Relaxed structures: C6H8B2O4

Biaxial strain was applied to C6H8B2O4 in the (010) plane. Positive strain is tensile. The atoms and the rest of the lattice relaxed, so that the only stress is the imposed one.

C6H8B2O4 (P-1), relaxed in HSE06+D3 (VASP):
{"group": "P-1", "cell": {"a": 4.912, "b": 5.272, "c": 7.264, "alpha": 105.37, "beta": 97.71, "gamma": 93.05}, "sites": [["B", "2i", 0.4904, 0.7189, 0.3041], ["C", "2i", 0.2794, 0.8211, 0.9912], ["C", "2i", 0.2833, 0.9514, 0.8492], ["C", "2i", 0.496, 0.867, 0.145], ["H", "2i", 0.0989, 0.2981, 0.6311], ["H", "2i", 0.1047, 0.6819, 0.9819], ["H", "2i", 0.1108, 0.9103, 0.7323], ["H", "2i", 0.2644, 0.5133, 0.4298], ["O", "2i", 0.2448, 0.6248, 0.3401], ["O", "2i", 0.2746, 0.3191, 0.5852]]}

C6H8B2O4 (P-1), -1.2% biaxial strain in the (010) plane, relaxed in HSE06+D3 (VASP):
{"group": "P-1", "cell": {"a": 4.857, "b": 5.355, "c": 7.173, "alpha": 105.5, "beta": 97.79, "gamma": 92.65}, "sites": [["B", "2i", 0.4908, 0.7178, 0.304], ["C", "2i", 0.2795, 0.8207, 0.9875], ["C", "2i", 0.283, 0.9519, 0.8457], ["C", "2i", 0.4964, 0.8662, 0.1448], ["H", "2i", 0.0944, 0.2989, 0.6287], ["H", "2i", 0.1048, 0.6813, 0.9756], ["H", "2i", 0.1103, 0.9117, 0.7262], ["H", "2i", 0.2634, 0.5093, 0.4265], ["O", "2i", 0.2429, 0.621, 0.3371], ["O", "2i", 0.2725, 0.3177, 0.582]]}

C6H8B2O4 (P-1), -1.2% biaxial strain in the (010) plane, relaxed in rVV10 (our DFT code):
{"group": "P-1", "cell": {"a": 4.879, "b": 5.301, "c": 7.187, "alpha": 107.27, "beta": 97.4, "gamma": 91.89}, "sites": [["B", "2i", 0.4899, 0.7192, 0.3035], ["C", "2i", 0.2785, 0.8199, 0.987], ["C", "2i", 0.282, 0.9513, 0.8455], ["C", "2i", 0.4963, 0.8659, 0.1448], ["H", "2i", 0.0949, 0.291, 0.6249], ["H", "2i", 0.1033, 0.6799, 0.9746], ["H", "2i", 0.1088, 0.9107, 0.7258], ["H", "2i", 0.2638, 0.5042, 0.4224], ["O", "2i", 0.2412, 0.616, 0.3323], ["O", "2i", 0.274, 0.3088, 0.5768]]}

C6H8B2O4 (P-1), -1.2% biaxial strain in the (010) plane, relaxed in r2SCAN+D3(BJ) (our DFT code):
{"group": "P-1", "cell": {"a": 4.846, "b": 5.207, "c": 7.192, "alpha": 72.79, "beta": 83.41, "gamma": 89.99}, "sites": [["B", "2i", 0.486, 0.7193, 0.6964], ["C", "2i", 0.2838, 0.8192, 0.0131], ["C", "2i", 0.2893, 0.9503, 0.1546], ["C", "2i", 0.4943, 0.8663, 0.8553], ["H", "2i", 0.1028, 0.2884, 0.3762], ["H", "2i", 0.1132, 0.6788, 0.0251], ["H", "2i", 0.1219, 0.909, 0.2744], ["H", "2i", 0.2643, 0.5037, 0.58], ["O", "2i", 0.24, 0.616, 0.6691], ["O", "2i", 0.2809, 0.3073, 0.4236]]}

C6H8B2O4 (P-1), +1.2% biaxial strain in the (010) plane, relaxed in HSE06+D3 (VASP):
{"group": "P-1", "cell": {"a": 4.976, "b": 5.197, "c": 7.348, "alpha": 105.22, "beta": 97.8, "gamma": 93.58}, "sites": [["B", "2i", 0.4901, 0.7196, 0.304], ["C", "2i", 0.2786, 0.8229, 0.9949], ["C", "2i", 0.2826, 0.9524, 0.8529], ["C", "2i", 0.4958, 0.8677, 0.1451], ["H", "2i", 0.1032, 0.6849, 0.9885], ["H", "2i", 0.1039, 0.2979, 0.6337], ["H", "2i", 0.1097, 0.9115, 0.7388], ["H", "2i", 0.2655, 0.5175, 0.4327], ["O", "2i", 0.2469, 0.6285, 0.3426], ["O", "2i", 0.2769, 0.3212, 0.5884]]}

C6H8B2O4 (P-1), +1.2% biaxial strain in the (010) plane, relaxed in rVV10 (our DFT code):
{"group": "P-1", "cell": {"a": 4.998, "b": 5.151, "c": 7.36, "alpha": 106.9, "beta": 97.39, "gamma": 93.02}, "sites": [["B", "2i", 0.4898, 0.7205, 0.3034], ["C", "2i", 0.2773, 0.8225, 0.9948], ["C", "2i", 0.2812, 0.9522, 0.853], ["C", "2i", 0.4959, 0.8673, 0.1451], ["H", "2i", 0.1014, 0.6839, 0.9882], ["H", "2i", 0.103, 0.2917, 0.631], ["H", "2i", 0.1076, 0.9112, 0.7389], ["H", "2i", 0.2657, 0.5125, 0.4295], ["O", "2i", 0.2452, 0.6235, 0.3386], ["O", "2i", 0.2772, 0.3137, 0.5844]]}

C6H8B2O4 (P-1), +1.2% biaxial strain in the (010) plane, relaxed in r2SCAN+D3(BJ) (our DFT code):
{"group": "P-1", "cell": {"a": 4.963, "b": 5.072, "c": 7.367, "alpha": 106.68, "beta": 96.56, "gamma": 90.62}, "sites": [["B", "2i", 0.4843, 0.7205, 0.3031], ["C", "2i", 0.2834, 0.822, 0.9935], ["C", "2i", 0.2903, 0.9515, 0.8519], ["C", "2i", 0.4929, 0.8677, 0.1448], ["H", "2i", 0.1127, 0.6831, 0.9862], ["H", "2i", 0.1128, 0.2882, 0.6292], ["H", "2i", 0.1237, 0.9102, 0.737], ["H", "2i", 0.2656, 0.5109, 0.4254], ["O", "2i", 0.2426, 0.6222, 0.3356], ["O", "2i", 0.2857, 0.3116, 0.5833]]}

C6H8B2O4 (P-1), +2.4% biaxial strain in the (010) plane, relaxed in HSE06+D3 (VASP):
{"group": "P-1", "cell": {"a": 5.036, "b": 5.132, "c": 7.437, "alpha": 104.88, "beta": 97.83, "gamma": 94.28}, "sites": [["B", "2i", 0.4901, 0.7208, 0.3042], ["C", "2i", 0.2781, 0.8245, 0.999], ["C", "2i", 0.282, 0.9527, 0.8566], ["C", "2i", 0.4958, 0.8687, 0.1454], ["H", "2i", 0.1022, 0.6875, 0.9957], ["H", "2i", 0.1084, 0.2974, 0.6362], ["H", "2i", 0.1087, 0.9113, 0.7453], ["H", "2i", 0.2669, 0.5219, 0.4358], ["O", "2i", 0.2493, 0.6324, 0.3454], ["O", "2i", 0.279, 0.3228, 0.5913]]}

C6H8B2O4 (P-1), +2.4% biaxial strain in the (010) plane, relaxed in rVV10 (our DFT code):
{"group": "P-1", "cell": {"a": 5.057, "b": 5.079, "c": 7.448, "alpha": 106.58, "beta": 97.4, "gamma": 93.24}, "sites": [["B", "2i", 0.4885, 0.7208, 0.3031], ["C", "2i", 0.2775, 0.8243, 0.9979], ["C", "2i", 0.2822, 0.9535, 0.8561], ["C", "2i", 0.495, 0.8678, 0.1451], ["H", "2i", 0.1017, 0.6869, 0.9936], ["H", "2i", 0.1088, 0.292, 0.6335], ["H", "2i", 0.1094, 0.9129, 0.7444], ["H", "2i", 0.2665, 0.5158, 0.4316], ["O", "2i", 0.2465, 0.6265, 0.3405], ["O", "2i", 0.2805, 0.3163, 0.5875]]}

C6H8B2O4 (P-1), +2.4% biaxial strain in the (010) plane, relaxed in r2SCAN+D3(BJ) (our DFT code):
{"group": "P-1", "cell": {"a": 5.009, "b": 5.022, "c": 7.455, "alpha": 96.55, "beta": 106.31, "gamma": 90.92}, "sites": [["B", "2i", 0.2794, 0.5164, 0.6974], ["C", "2i", 0.0471, 0.7093, 0.1447], ["C", "2i", 0.1319, 0.5077, 0.8552], ["C", "2i", 0.1761, 0.7167, 0.0033], ["H", "2i", 0.0879, 0.8756, 0.257], ["H", "2i", 0.2886, 0.1179, 0.6319], ["H", "2i", 0.3138, 0.8875, 0.0081], ["H", "2i", 0.4861, 0.7335, 0.5725], ["O", "2i", 0.3141, 0.2882, 0.5865], ["O", "2i", 0.3754, 0.756, 0.6627]]}

C6H8B2O4 (P-1), +2.4% biaxial strain in the (010) plane, other dimensions held, relaxed in HSE06+D3 (VASP):
{"group": "P-1", "cell": {"a": 5.035, "b": 5.284, "c": 7.436, "alpha": 105.78, "beta": 97.81, "gamma": 93.34}, "sites": [["B", "2i", 0.4911, 0.7211, 0.3], ["C", "2i", 0.2815, 0.8263, 0.9943], ["C", "2i", 0.2853, 0.9546, 0.8548], ["C", "2i", 0.496, 0.8683, 0.1432], ["H", "2i", 0.1076, 0.6908, 0.9866], ["H", "2i", 0.1088, 0.2979, 0.6376], ["H", "2i", 0.1137, 0.9143, 0.7422], ["H", "2i", 0.2702, 0.5263, 0.4284], ["O", "2i", 0.2505, 0.6332, 0.3393], ["O", "2i", 0.28, 0.3233, 0.5946]]}

C6H8B2O4 (P-1), +2.4% biaxial strain in the (010) plane, other dimensions held, relaxed in rVV10 (our DFT code):
{"group": "P-1", "cell": {"a": 5.057, "b": 5.236, "c": 7.449, "alpha": 107.48, "beta": 97.41, "gamma": 92.57}, "sites": [["B", "2i", 0.4906, 0.7213, 0.2992], ["C", "2i", 0.2802, 0.8266, 0.9942], ["C", "2i", 0.2841, 0.9555, 0.855], ["C", "2i", 0.496, 0.8675, 0.1431], ["H", "2i", 0.1059, 0.6911, 0.9861], ["H", "2i", 0.108, 0.2934, 0.6352], ["H", "2i", 0.112, 0.9158, 0.7426], ["H", "2i", 0.2706, 0.5214, 0.4254], ["O", "2i", 0.2488, 0.6283, 0.3355], ["O", "2i", 0.2805, 0.318, 0.5912]]}

C6H8B2O4 (P-1), +2.4% biaxial strain in the (010) plane, other dimensions held, relaxed in r2SCAN+D3(BJ) (our DFT code):
{"group": "P-1", "cell": {"a": 5.022, "b": 5.149, "c": 7.455, "alpha": 107.37, "beta": 96.59, "gamma": 90.42}, "sites": [["B", "2i", 0.4869, 0.7215, 0.2989], ["C", "2i", 0.2857, 0.826, 0.9936], ["C", "2i", 0.2915, 0.9546, 0.8546], ["C", "2i", 0.494, 0.8681, 0.1428], ["H", "2i", 0.1158, 0.2889, 0.6335], ["H", "2i", 0.1161, 0.6901, 0.9856], ["H", "2i", 0.1252, 0.9145, 0.7419], ["H", "2i", 0.2708, 0.5197, 0.4213], ["O", "2i", 0.2474, 0.627, 0.3324], ["O", "2i", 0.2867, 0.3148, 0.5901]]}
